Relaxed structures: HfZr2Co3Zn3In3

Biaxial strain was applied to HfZr2Co3Zn3In3 in the (001) plane. Positive strain is tensile. The atoms and the rest of the lattice relaxed, so that the only stress is the imposed one.

HfZr2Co3Zn3In3 (Imm2), relaxed in vdW-DF-cx (VASP):
{"group": "Imm2", "cell": {"a": 4.478, "b": 13.43, "c": 6.33}, "sites": [["Co", "2b", 0, 0.5, 0.2557], ["Co", "4d", 0, 0.1651, 0.2472], ["Hf", "2a", 0, 0, 0.0006], ["In", "2a", 0, 0, 0.4997], ["In", "4d", 0, 0.3318, 0.5001], ["Zn", "2b", 0, 0.5, 0.7439], ["Zn", "4d", 0, 0.1651, 0.753], ["Zr", "4d", 0, 0.3339, 0.9998]]}

HfZr2Co3Zn3In3 (Imm2), relaxed in r2SCAN+SOC (our DFT code):
{"group": "Imm2", "cell": {"a": 4.496, "b": 13.478, "c": 6.35}, "sites": [["Co", "2b", 0, 0.5, 0.2555], ["Co", "4d", 0, 0.1651, 0.2469], ["Hf", "2a", 0, 0, 0.0007], ["In", "2a", 0, 0, 0.4996], ["In", "4d", 0, 0.332, 0.5002], ["Zn", "2b", 0, 0.5, 0.7437], ["Zn", "4d", 0, 0.165, 0.7533], ["Zr", "4d", 0, 0.3339, 0.9999]]}

HfZr2Co3Zn3In3 (Imm2), relaxed in HSEsol (our DFT code):
{"group": "Imm2", "cell": {"a": 4.448, "b": 13.345, "c": 6.283}, "sites": [["Co", "2b", 0, 0.5, 0.254], ["Co", "4d", 0, 0.1655, 0.2481], ["Hf", "2a", 0, 0, 0.0003], ["In", "2a", 0, 0, 0.4999], ["In", "4d", 0, 0.3325, 0.5001], ["Zn", "2b", 0, 0.5, 0.7459], ["Zn", "4d", 0, 0.1657, 0.752], ["Zr", "4d", 0, 0.3337, 0.9998]]}

HfZr2Co3Zn3In3 (Imm2), relaxed in optB88-vdW (CP2K):
{"group": "Imm2", "cell": {"a": 4.539, "b": 13.616, "c": 6.414}, "sites": [["Co", "2b", 0, 0.5, 0.255], ["Co", "4d", 0, 0.1651, 0.2484], ["Hf", "2a", 0, 0, 0], ["In", "2a", 0, 0, 0.4998], ["In", "4d", 0, 0.332, 0.4999], ["Zn", "2b", 0, 0.5, 0.7442], ["Zn", "4d", 0, 0.1659, 0.7524], ["Zr", "4d", 0, 0.3341, 0.9999]]}

HfZr2Co3Zn3In3 (Imm2), +0.5% biaxial strain in the (001) plane, relaxed in r2SCAN (our DFT code):
{"group": "Imm2", "cell": {"a": 4.519, "b": 13.548, "c": 6.306}, "sites": [["Co", "2b", 0, 0.5, 0.2552], ["Co", "4d", 0, 0.1651, 0.247], ["Hf", "2a", 0, 0, 0.0007], ["In", "2a", 0, 0, 0.4997], ["In", "4d", 0, 0.332, 0.5002], ["Zn", "2b", 0, 0.5, 0.7437], ["Zn", "4d", 0, 0.1651, 0.7532], ["Zr", "4d", 0, 0.3338, 0.9998]]}

HfZr2Co3Zn3In3 (Imm2), +0.5% biaxial strain in the (001) plane, relaxed in PBEsol (our DFT code):
{"group": "Imm2", "cell": {"a": 4.491, "b": 13.467, "c": 6.268}, "sites": [["Co", "2b", 0, 0.5, 0.255], ["Co", "4d", 0, 0.1652, 0.2473], ["Hf", "2a", 0, 0, 0.0006], ["In", "2a", 0, 0, 0.4998], ["In", "4d", 0, 0.3319, 0.5001], ["Zn", "2b", 0, 0.5, 0.7443], ["Zn", "4d", 0, 0.1653, 0.7529], ["Zr", "4d", 0, 0.3338, 0.9998]]}

HfZr2Co3Zn3In3 (Imm2), +0.5% biaxial strain in the (001) plane, relaxed in r2SCAN+SOC (our DFT code):
{"group": "Imm2", "cell": {"a": 4.518, "b": 13.546, "c": 6.305}, "sites": [["Co", "2b", 0, 0.5, 0.7444], ["Co", "4d", 0, 0.1651, 0.7532], ["Hf", "2a", 0, 0, 0.9993], ["In", "2a", 0, 0, 0.5003], ["In", "4d", 0, 0.3319, 0.4998], ["Zn", "2b", 0, 0.5, 0.2566], ["Zn", "4d", 0, 0.165, 0.2466], ["Zr", "4d", 0, 0.3339, 0.0002]]}

HfZr2Co3Zn3In3 (Imm2), +0.5% biaxial strain in the (001) plane, relaxed in HSEsol (our DFT code):
{"group": "Imm2", "cell": {"a": 4.471, "b": 13.412, "c": 6.237}, "sites": [["Co", "2b", 0, 0.5, 0.254], ["Co", "4d", 0, 0.1655, 0.2481], ["Hf", "2a", 0, 0, 0.0003], ["In", "2a", 0, 0, 0.4999], ["In", "4d", 0, 0.3324, 0.5001], ["Zn", "2b", 0, 0.5, 0.7457], ["Zn", "4d", 0, 0.1656, 0.7521], ["Zr", "4d", 0, 0.3337, 0.9998]]}

HfZr2Co3Zn3In3 (Imm2), +0.5% biaxial strain in the (001) plane, relaxed in HSE06 (our DFT code):
{"group": "Imm2", "cell": {"a": 4.516, "b": 13.549, "c": 6.299}, "sites": [["Co", "2b", 0, 0.5, 0.2539], ["Co", "4d", 0, 0.1655, 0.2482], ["Hf", "2a", 0, 0, 0.0003], ["In", "2a", 0, 0, 0.4999], ["In", "4d", 0, 0.3325, 0.5001], ["Zn", "2b", 0, 0.5, 0.7461], ["Zn", "4d", 0, 0.1657, 0.7519], ["Zr", "4d", 0, 0.3336, 0.9998]]}

HfZr2Co3Zn3In3 (Imm2), +1% biaxial strain in the (001) plane, relaxed in r2SCAN (our DFT code):
{"group": "Imm2", "cell": {"a": 4.541, "b": 13.615, "c": 6.262}, "sites": [["Co", "2b", 0, 0.5, 0.2553], ["Co", "4d", 0, 0.1651, 0.247], ["Hf", "2a", 0, 0, 0.0008], ["In", "2a", 0, 0, 0.4997], ["In", "4d", 0, 0.3319, 0.5002], ["Zn", "2b", 0, 0.5, 0.7436], ["Zn", "4d", 0, 0.165, 0.7534], ["Zr", "4d", 0, 0.3338, 0.9998]]}

HfZr2Co3Zn3In3 (Imm2), +1% biaxial strain in the (001) plane, relaxed in PBEsol (our DFT code):
{"group": "Imm2", "cell": {"a": 4.513, "b": 13.534, "c": 6.223}, "sites": [["Co", "2b", 0, 0.5, 0.2551], ["Co", "4d", 0, 0.1652, 0.2472], ["Hf", "2a", 0, 0, 0.0007], ["In", "2a", 0, 0, 0.4998], ["In", "4d", 0, 0.3319, 0.5001], ["Zn", "2b", 0, 0.5, 0.7442], ["Zn", "4d", 0, 0.1652, 0.753], ["Zr", "4d", 0, 0.3338, 0.9998]]}

HfZr2Co3Zn3In3 (Imm2), +1% biaxial strain in the (001) plane, relaxed in r2SCAN+SOC (our DFT code):
{"group": "Imm2", "cell": {"a": 4.54, "b": 13.613, "c": 6.261}, "sites": [["Co", "2b", 0, 0.5, 0.2557], ["Co", "4d", 0, 0.165, 0.2468], ["Hf", "2a", 0, 0, 0.0008], ["In", "2a", 0, 0, 0.4997], ["In", "4d", 0, 0.3318, 0.5002], ["Zn", "2b", 0, 0.5, 0.7432], ["Zn", "4d", 0, 0.165, 0.7535], ["Zr", "4d", 0, 0.3339, 0.9998]]}

HfZr2Co3Zn3In3 (Imm2), +1% biaxial strain in the (001) plane, relaxed in HSEsol (our DFT code):
{"group": "Imm2", "cell": {"a": 4.493, "b": 13.479, "c": 6.193}, "sites": [["Co", "2b", 0, 0.5, 0.2541], ["Co", "4d", 0, 0.1654, 0.248], ["Hf", "2a", 0, 0, 0.0004], ["In", "2a", 0, 0, 0.4999], ["In", "4d", 0, 0.3324, 0.5001], ["Zn", "2b", 0, 0.5, 0.7456], ["Zn", "4d", 0, 0.1656, 0.7521], ["Zr", "4d", 0, 0.3336, 0.9998]]}

HfZr2Co3Zn3In3 (Imm2), +1% biaxial strain in the (001) plane, relaxed in HSE06 (our DFT code):
{"group": "Imm2", "cell": {"a": 4.539, "b": 13.617, "c": 6.253}, "sites": [["Co", "2b", 0, 0.5, 0.2539], ["Co", "4d", 0, 0.1655, 0.2482], ["Hf", "2a", 0, 0, 0.0004], ["In", "2a", 0, 0, 0.4999], ["In", "4d", 0, 0.3324, 0.5], ["Zn", "2b", 0, 0.5, 0.7459], ["Zn", "4d", 0, 0.1657, 0.7519], ["Zr", "4d", 0, 0.3336, 0.9998]]}

HfZr2Co3Zn3In3 (Imm2), +1.5% biaxial strain in the (001) plane, relaxed in r2SCAN (our DFT code):
{"group": "Imm2", "cell": {"a": 4.564, "b": 13.683, "c": 6.221}, "sites": [["Co", "2b", 0, 0.5, 0.2554], ["Co", "4d", 0, 0.165, 0.2469], ["Hf", "2a", 0, 0, 0.0008], ["In", "2a", 0, 0, 0.4998], ["In", "4d", 0, 0.3319, 0.5002], ["Zn", "2b", 0, 0.5, 0.7434], ["Zn", "4d", 0, 0.165, 0.7534], ["Zr", "4d", 0, 0.3338, 0.9998]]}

HfZr2Co3Zn3In3 (Imm2), +1.5% biaxial strain in the (001) plane, relaxed in PBEsol (our DFT code):
{"group": "Imm2", "cell": {"a": 4.536, "b": 13.601, "c": 6.182}, "sites": [["Co", "2b", 0, 0.5, 0.255], ["Co", "4d", 0, 0.1651, 0.2471], ["Hf", "2a", 0, 0, 0.0007], ["In", "2a", 0, 0, 0.4999], ["In", "4d", 0, 0.3318, 0.5001], ["Zn", "2b", 0, 0.5, 0.744], ["Zn", "4d", 0, 0.1652, 0.7531], ["Zr", "4d", 0, 0.3338, 0.9998]]}

HfZr2Co3Zn3In3 (Imm2), +1.5% biaxial strain in the (001) plane, relaxed in vdW-DF-cx (VASP):
{"group": "Imm2", "cell": {"a": 4.546, "b": 13.631, "c": 6.195}, "sites": [["Co", "2b", 0, 0.5, 0.2556], ["Co", "4d", 0, 0.1649, 0.2469], ["Hf", "2a", 0, 0, 0.0008], ["In", "2a", 0, 0, 0.4999], ["In", "4d", 0, 0.3317, 0.5001], ["Zn", "2b", 0, 0.5, 0.7435], ["Zn", "4d", 0, 0.1651, 0.7534], ["Zr", "4d", 0, 0.3339, 0.9997]]}

HfZr2Co3Zn3In3 (Imm2), +1.5% biaxial strain in the (001) plane, relaxed in r2SCAN+SOC (our DFT code):
{"group": "Imm2", "cell": {"a": 4.563, "b": 13.68, "c": 6.22}, "sites": [["Co", "2b", 0, 0.5, 0.7443], ["Co", "4d", 0, 0.165, 0.7533], ["Hf", "2a", 0, 0, 0.9991], ["In", "2a", 0, 0, 0.5002], ["In", "4d", 0, 0.3318, 0.4998], ["Zn", "2b", 0, 0.5, 0.257], ["Zn", "4d", 0, 0.1649, 0.2464], ["Zr", "4d", 0, 0.3339, 0.0002]]}

HfZr2Co3Zn3In3 (Imm2), +1.5% biaxial strain in the (001) plane, relaxed in HSEsol (our DFT code):
{"group": "Imm2", "cell": {"a": 4.515, "b": 13.545, "c": 6.152}, "sites": [["Co", "2b", 0, 0.5, 0.2541], ["Co", "4d", 0, 0.1654, 0.248], ["Hf", "2a", 0, 0, 0.0005], ["In", "2a", 0, 0, 0.4999], ["In", "4d", 0, 0.3323, 0.5001], ["Zn", "2b", 0, 0.5, 0.7455], ["Zn", "4d", 0, 0.1656, 0.7522], ["Zr", "4d", 0, 0.3336, 0.9998]]}

HfZr2Co3Zn3In3 (Imm2), +1.5% biaxial strain in the (001) plane, relaxed in HSE06 (our DFT code):
{"group": "Imm2", "cell": {"a": 4.561, "b": 13.684, "c": 6.21}, "sites": [["Co", "2b", 0, 0.5, 0.746], ["Co", "4d", 0, 0.1654, 0.7518], ["Hf", "2a", 0, 0, 0.9996], ["In", "2a", 0, 0, 0.5001], ["In", "4d", 0, 0.3324, 0.5], ["Zn", "2b", 0, 0.5, 0.2541], ["Zn", "4d", 0, 0.1657, 0.248], ["Zr", "4d", 0, 0.3336, 0.0003]]}

HfZr2Co3Zn3In3 (Imm2), +1.5% biaxial strain in the (001) plane, relaxed in optB88-vdW (CP2K):
{"group": "Imm2", "cell": {"a": 4.607, "b": 13.821, "c": 6.27}, "sites": [["Co", "2b", 0, 0.5, 0.2551], ["Co", "4d", 0, 0.165, 0.2477], ["Hf", "2a", 0, 0, 0.0003], ["In", "2a", 0, 0, 0.4997], ["In", "4d", 0, 0.3316, 0.5001], ["Zn", "2b", 0, 0.5, 0.7431], ["Zn", "4d", 0, 0.1656, 0.7533], ["Zr", "4d", 0, 0.3341, 0.9998]]}

HfZr2Co3Zn3In3 (Imm2), +1.5% biaxial strain in the (001) plane, other dimensions held, relaxed in r2SCAN (our DFT code):
{"group": "Imm2", "cell": {"a": 4.564, "b": 13.683, "c": 6.352}, "sites": [["Co", "2b", 0, 0.5, 0.2559], ["Co", "4d", 0, 0.165, 0.2466], ["Hf", "2a", 0, 0, 0.0008], ["In", "2a", 0, 0, 0.4996], ["In", "4d", 0, 0.3318, 0.5002], ["Zn", "2b", 0, 0.5, 0.7429], ["Zn", "4d", 0, 0.1649, 0.7537], ["Zr", "4d", 0, 0.3339, 0.9998]]}

HfZr2Co3Zn3In3 (Imm2), +1.5% biaxial strain in the (001) plane, other dimensions held, relaxed in PBEsol (our DFT code):
{"group": "Imm2", "cell": {"a": 4.536, "b": 13.601, "c": 6.315}, "sites": [["Co", "2b", 0, 0.5, 0.2557], ["Co", "4d", 0, 0.165, 0.247], ["Hf", "2a", 0, 0, 0.0007], ["In", "2a", 0, 0, 0.4997], ["In", "4d", 0, 0.3317, 0.5001], ["Zn", "2b", 0, 0.5, 0.7436], ["Zn", "4d", 0, 0.1651, 0.7532], ["Zr", "4d", 0, 0.3339, 0.9998]]}

HfZr2Co3Zn3In3 (Imm2), +1.5% biaxial strain in the (001) plane, other dimensions held, relaxed in r2SCAN+SOC (our DFT code):
{"group": "Imm2", "cell": {"a": 4.563, "b": 13.68, "c": 6.35}, "sites": [["Co", "2b", 0, 0.5, 0.2563], ["Co", "4d", 0, 0.1649, 0.2464], ["Hf", "2a", 0, 0, 0.0009], ["In", "2a", 0, 0, 0.4996], ["In", "4d", 0, 0.3317, 0.5002], ["Zn", "2b", 0, 0.5, 0.7426], ["Zn", "4d", 0, 0.1648, 0.7539], ["Zr", "4d", 0, 0.334, 0.9998]]}

HfZr2Co3Zn3In3 (Imm2), +1.5% biaxial strain in the (001) plane, other dimensions held, relaxed in HSEsol (our DFT code):
{"group": "Imm2", "cell": {"a": 4.515, "b": 13.545, "c": 6.284}, "sites": [["Co", "2b", 0, 0.5, 0.2546], ["Co", "4d", 0, 0.1653, 0.2478], ["Hf", "2a", 0, 0, 0.0004], ["In", "2a", 0, 0, 0.4998], ["In", "4d", 0, 0.3323, 0.5001], ["Zn", "2b", 0, 0.5, 0.7451], ["Zn", "4d", 0, 0.1655, 0.7523], ["Zr", "4d", 0, 0.3337, 0.9998]]}

HfZr2Co3Zn3In3 (Imm2), +1.5% biaxial strain in the (001) plane, other dimensions held, relaxed in HSE06 (our DFT code):
{"group": "Imm2", "cell": {"a": 4.561, "b": 13.684, "c": 6.346}, "sites": [["Co", "2b", 0, 0.5, 0.7455], ["Co", "4d", 0, 0.1653, 0.7521], ["Hf", "2a", 0, 0, 0.9996], ["In", "2a", 0, 0, 0.5001], ["In", "4d", 0, 0.3323, 0.4999], ["Zn", "2b", 0, 0.5, 0.2545], ["Zn", "4d", 0, 0.1656, 0.2479], ["Zr", "4d", 0, 0.3337, 0.0002]]}
